Relaxed structures from a DFT study of Sc on Zr's site in ZrO2 (P42/nmc)

They can include metastable forms and reference structures, such as a clean host or a free molecule. Learned potentials proposed many of the starting structures, and made any amorphous part.

A periodic cell (O40ScZr19, net moment 1 μB), relaxed in HSE06:
60
Lattice="3.6008 7.2017 -5.2272 3.6008 7.2017 5.2272 7.2017 -3.6008 -5.2272" pbc="T T T"
O 9.893 2.704 -8.139
O 8.113 4.492 -7.59
Zr 9.917 4.504 -6.596
Zr 6.335 4.491 -6.538
O 6.318 2.7 -5.522
O 9.923 2.718 -5.518
O 6.271 6.277 -5.499
O 9.906 6.299 -5.534
O 13.479 9.909 -5.521
O 8.091 4.494 -4.964
O 8.102 8.077 -4.991
O 8.137 0.899 -4.938
O 4.427 4.46 -4.935
O 11.691 8.147 -4.945
Zr 8.132 -0.915 -3.909
Zr 4.515 2.67 -3.92
Zr 8.114 2.703 -3.927
Zr 4.516 6.288 -3.903
Zr 8.133 6.281 -3.931
Zr 11.757 6.424 -3.877
Zr 8.121 9.843 -3.931
Zr 11.706 9.97 -3.948
O 6.302 -0.897 -2.921
O 2.729 2.728 -2.86
O 6.303 2.692 -2.909
O 9.905 2.688 -2.901
O 6.332 6.27 -2.901
O 9.928 6.26 -2.914
O 6.339 9.935 -2.889
O 9.918 9.934 -2.909
O 4.495 0.898 -2.364
O 8.171 8.096 -2.414
O 8.104 0.883 -2.321
O 4.508 4.539 -2.313
O 8.111 4.493 -2.338
O 4.511 8.102 -2.327
O 11.71 8.079 -2.338
O 8.112 11.738 -2.312
Sc 6.389 8.099 -1.435
Zr 2.699 0.879 -1.292
Zr 6.299 0.911 -1.321
Zr 2.71 4.498 -1.283
Zr 9.93 4.492 -1.333
Zr 6.305 4.568 -1.301
Zr 9.899 8.093 -1.306
Zr 6.29 11.66 -1.285
O 2.699 2.68 -0.271
O 6.296 2.716 -0.304
O 9.932 6.292 -0.302
O 6.184 6.379 -0.244
O 6.163 9.82 -0.24
O 8.165 8.109 0.242
O 0.909 0.886 0.293
O 4.488 4.463 0.293
O 8.054 4.558 0.255
O 4.361 8.109 0.353
Zr 8.111 6.349 1.29
Zr 4.539 6.183 1.363
O 6.333 6.281 2.354
O 4.53 8.078 2.901

A periodic cell (O40ScZr19, charge +1), relaxed in DD-RSH-CAM:
60
Lattice="3.6008 7.2017 -5.2272 3.6008 7.2017 5.2272 7.2017 -3.6008 -5.2272" pbc="T T T"
O 9.978 2.916 -8.132
O 7.977 4.501 -7.642
Zr 6.197 4.487 -6.578
Zr 9.633 4.541 -6.494
O 6.326 2.697 -5.584
O 9.854 2.702 -5.494
O 6.257 6.277 -5.534
O 9.813 6.367 -5.514
O 13.556 9.847 -5.546
O 8.09 0.945 -5.019
O 4.542 4.435 -5.015
O 8.095 4.53 -4.993
O 8.031 8.133 -5.007
O 11.714 8.128 -4.993
Zr 8.086 -0.814 -4.021
Zr 4.499 2.646 -3.97
Zr 8.095 2.722 -3.963
Zr 4.525 6.195 -4.011
Zr 8.121 6.37 -3.909
Zr 11.778 6.424 -3.88
Zr 8.047 9.854 -3.913
Zr 11.744 9.959 -3.944
O 6.293 2.691 -2.956
O 9.902 9.911 -2.98
O 6.363 -1.133 -2.922
O 2.749 2.671 -2.863
O 9.864 2.735 -2.907
O 9.958 6.326 -2.935
O 6.253 6.434 -2.893
O 6.23 9.782 -2.88
O 4.521 0.806 -2.385
O 8.069 0.867 -2.394
O 4.507 4.55 -2.384
O 8.089 4.582 -2.376
O 8.218 8.099 -2.44
O 11.797 8.139 -2.415
O 8.015 11.679 -2.397
Zr 9.974 8.1 -1.374
Zr 2.705 0.891 -1.309
Zr 6.294 0.941 -1.323
Zr 2.762 4.53 -1.29
Zr 9.893 4.48 -1.326
Zr 6.303 4.561 -1.334
Sc 6.588 8.068 -1.263
Zr 6.222 11.611 -1.301
O 4.52 8.1 -1.102
O 2.653 2.729 -0.297
O 6.317 2.733 -0.349
O 9.996 6.306 -0.344
O 6.367 6.252 -0.212
O 6.32 9.899 -0.204
O 4.456 4.482 0.247
O 8.2 4.493 0.227
O 8.169 8.069 0.223
O 4.445 8.107 0.317
O 0.935 0.887 0.439
Zr 4.47 6.188 1.348
Zr 8.069 6.265 1.291
O 6.257 6.282 2.337
O 4.506 8.098 2.911

A periodic cell (O40ScZr19, net moment 1 μB), relaxed in DD-RSH-CAM:
60
Lattice="3.6008 7.2017 -5.2272 3.6008 7.2017 5.2272 7.2017 -3.6008 -5.2272" pbc="T T T"
O 9.92 2.767 -8.145
O 8.052 4.514 -7.579
Zr 6.259 4.496 -6.56
Zr 9.764 4.534 -6.47
O 6.323 2.701 -5.573
O 9.832 2.695 -5.53
O 6.271 6.29 -5.523
O 9.823 6.368 -5.525
O 13.551 9.867 -5.542
O 8.081 0.93 -4.978
O 4.522 4.447 -4.981
O 8.122 4.531 -4.956
O 8.038 8.138 -4.972
O 11.713 8.1 -4.975
O 4.556 8.09 -4.659
Zr 4.488 2.645 -3.954
Zr 8.105 -0.81 -3.943
Zr 8.102 2.729 -3.943
Zr 4.522 6.19 -3.94
Zr 11.733 6.323 -3.929
Zr 8.113 6.357 -3.913
Zr 8.088 9.913 -3.925
Zr 11.726 9.905 -3.942
O 6.29 2.676 -2.954
O 9.91 9.932 -2.958
O 6.312 -0.969 -2.917
O 2.71 2.678 -2.901
O 9.891 2.728 -2.932
O 6.307 6.288 -2.9
O 9.924 6.279 -2.929
O 6.303 9.931 -2.908
O 4.503 0.88 -2.353
O 8.096 0.892 -2.362
O 4.492 4.518 -2.358
O 8.178 8.096 -2.396
O 11.726 8.121 -2.37
O 8.084 11.707 -2.352
O 8.089 4.495 -2.337
O 4.531 8.109 -1.917
Zr 2.723 0.901 -1.286
Zr 6.3 0.94 -1.34
Zr 2.702 4.519 -1.32
Zr 9.869 4.469 -1.322
Zr 6.292 4.56 -1.317
Sc 6.504 8.076 -1.266
Zr 9.934 8.082 -1.332
Zr 6.29 11.626 -1.311
O 2.652 2.727 -0.306
O 6.3 2.721 -0.333
O 9.981 6.276 -0.326
O 6.327 6.284 -0.238
O 6.321 9.876 -0.25
O 4.473 4.517 0.26
O 8.151 4.49 0.266
O 4.372 8.11 0.336
O 8.169 8.066 0.252
Zr 4.503 6.291 1.309
Zr 8.089 6.273 1.303
O 6.294 6.309 2.326
O 4.51 8.084 2.999

A periodic cell (O40ScZr19, charge -1), relaxed in DD-RSH-CAM:
60
Lattice="3.6008 7.2017 -5.2272 3.6008 7.2017 5.2272 7.2017 -3.6008 -5.2272" pbc="T T T"
O 9.901 2.684 -8.151
O 8.12 4.502 -7.536
Zr 6.325 4.505 -6.531
Zr 9.949 4.505 -6.547
O 6.319 2.702 -5.544
O 9.889 2.696 -5.546
O 6.311 6.31 -5.524
O 9.893 6.312 -5.549
O 13.504 9.885 -5.534
O 8.117 0.893 -4.914
O 4.518 4.5 -4.916
O 8.089 4.506 -4.916
O 8.1 8.109 -4.94
O 11.689 8.098 -4.921
Zr 8.11 -0.916 -3.915
Zr 4.488 2.693 -3.932
Zr 8.105 2.701 -3.918
Zr 4.509 6.306 -3.907
Zr 8.093 6.311 -3.911
Zr 11.713 6.289 -3.935
Zr 8.099 9.896 -3.904
Zr 11.703 9.899 -3.925
O 6.304 -0.884 -2.93
O 2.695 2.697 -2.903
O 6.296 2.69 -2.93
O 9.914 2.716 -2.933
O 6.3 6.224 -2.921
O 9.903 6.283 -2.93
O 9.906 9.917 -2.922
O 6.303 9.975 -2.921
O 4.503 8.098 -2.35
O 4.496 0.907 -2.318
O 8.104 0.922 -2.3
O 4.489 4.489 -2.295
O 8.107 4.481 -2.299
O 8.104 8.099 -2.349
O 11.689 8.102 -2.309
O 8.118 11.714 -2.296
Zr 2.701 0.897 -1.312
Zr 6.304 0.919 -1.316
Zr 2.68 4.496 -1.306
Zr 6.298 4.542 -1.302
Zr 9.908 4.477 -1.315
Sc 6.302 8.099 -1.306
Zr 9.86 8.095 -1.317
Zr 6.313 11.659 -1.3
O 2.696 2.689 -0.296
O 6.307 2.712 -0.307
O 6.304 6.298 -0.27
O 9.914 6.287 -0.323
O 6.307 9.901 -0.269
O 0.902 0.89 0.286
O 4.489 4.499 0.311
O 8.12 4.496 0.306
O 4.434 8.101 0.301
O 8.177 8.099 0.304
Zr 4.521 6.306 1.297
Zr 8.097 6.304 1.287
O 6.314 6.303 2.323
O 4.511 8.095 2.906

A periodic cell (O40ScZr19, net moment 1 μB), relaxed in DD-RSH-CAM:
60
Lattice="3.6008 7.2017 -5.2272 3.6008 7.2017 5.2272 7.2017 -3.6008 -5.2272" pbc="T T T"
O 9.892 2.715 -8.162
O 8.117 4.484 -7.593
Zr 9.9 4.496 -6.577
Zr 6.344 4.495 -6.545
O 9.879 2.685 -5.551
O 9.875 6.319 -5.567
O 6.317 2.698 -5.548
O 6.278 6.271 -5.499
O 13.467 9.918 -5.542
O 8.098 4.491 -4.969
O 8.096 8.078 -4.992
O 8.117 0.88 -4.927
O 4.426 4.466 -4.918
O 11.695 8.165 -4.94
Zr 11.711 10.001 -3.963
Zr 8.142 -0.918 -3.893
Zr 4.528 2.669 -3.926
Zr 8.124 2.694 -3.944
Zr 4.523 6.282 -3.886
Zr 8.15 6.275 -3.937
Zr 11.786 6.465 -3.872
Zr 8.133 9.822 -3.94
O 6.301 -0.9 -2.944
O 2.748 2.735 -2.868
O 6.31 2.672 -2.942
O 9.904 2.715 -2.93
O 9.944 6.241 -2.944
O 6.344 6.291 -2.9
O 6.356 9.912 -2.886
O 9.925 9.945 -2.932
O 4.495 0.893 -2.37
O 8.195 8.094 -2.42
O 8.117 0.873 -2.315
O 8.104 4.507 -2.339
O 4.52 4.554 -2.3
O 4.508 8.108 -2.25
O 11.716 8.05 -2.333
O 8.107 11.762 -2.296
Zr 9.932 4.49 -1.353
Sc 6.407 8.111 -1.444
Zr 2.707 0.872 -1.277
Zr 6.299 0.915 -1.335
Zr 2.72 4.486 -1.282
Zr 6.312 4.598 -1.291
Zr 9.906 8.083 -1.304
Zr 6.285 11.651 -1.264
O 2.692 2.676 -0.271
O 6.287 2.722 -0.331
O 9.921 6.282 -0.324
O 6.144 6.393 -0.242
O 6.143 9.835 -0.243
O 8.16 8.112 0.233
O 0.917 0.882 0.341
O 4.476 4.451 0.307
O 8.029 4.574 0.254
O 4.267 8.102 0.434
Zr 8.118 6.361 1.289
Zr 4.551 6.149 1.385
O 6.347 6.26 2.355
O 4.547 8.064 2.947

A periodic cell (O40ScZr19, atomic moments summing to 0.9 μB), relaxed in r2SCAN:
60
Lattice="3.6008 7.2017 -5.2272 3.6008 7.2017 5.2272 7.2017 -3.6008 -5.2272" pbc="T T T"
O 9.916 2.765 -8.117
O 8.06 4.516 -7.613
Zr 6.268 4.497 -6.557
Zr 9.793 4.535 -6.498
O 6.324 2.699 -5.545
O 9.853 2.692 -5.507
O 6.276 6.288 -5.5
O 9.848 6.365 -5.502
O 13.55 9.875 -5.515
O 8.084 0.925 -4.994
O 4.517 4.45 -4.998
O 8.109 4.527 -4.975
O 8.045 8.13 -4.999
O 11.713 8.11 -4.995
O 4.551 8.09 -4.709
Zr 8.107 -0.821 -3.93
Zr 4.487 2.649 -3.95
Zr 8.101 2.727 -3.942
Zr 4.52 6.201 -3.931
Zr 8.112 6.349 -3.92
Zr 11.734 6.34 -3.924
Zr 8.091 9.902 -3.923
Zr 11.723 9.912 -3.939
O 6.311 -0.958 -2.893
O 2.707 2.683 -2.874
O 6.29 2.683 -2.922
O 9.895 2.719 -2.905
O 6.304 6.291 -2.874
O 9.925 6.275 -2.905
O 6.306 9.921 -2.879
O 9.91 9.927 -2.928
O 4.499 0.878 -2.377
O 8.098 0.899 -2.375
O 4.492 4.508 -2.374
O 8.091 4.496 -2.36
O 8.169 8.093 -2.422
O 11.724 8.119 -2.397
O 8.088 11.712 -2.378
O 4.525 8.111 -1.955
Zr 2.718 0.901 -1.29
Zr 6.302 0.939 -1.337
Zr 2.703 4.517 -1.312
Zr 9.872 4.471 -1.323
Zr 6.291 4.556 -1.317
Sc 6.472 8.078 -1.292
Zr 9.927 8.081 -1.33
Zr 6.291 11.632 -1.307
O 2.657 2.722 -0.28
O 6.302 2.719 -0.303
O 9.975 6.28 -0.299
O 6.309 6.292 -0.221
O 6.305 9.877 -0.231
O 4.477 4.504 0.24
O 8.147 4.496 0.237
O 8.169 8.072 0.229
O 4.384 8.109 0.324
Zr 4.505 6.274 1.314
Zr 8.085 6.28 1.296
O 6.294 6.308 2.351
O 4.508 8.087 2.952
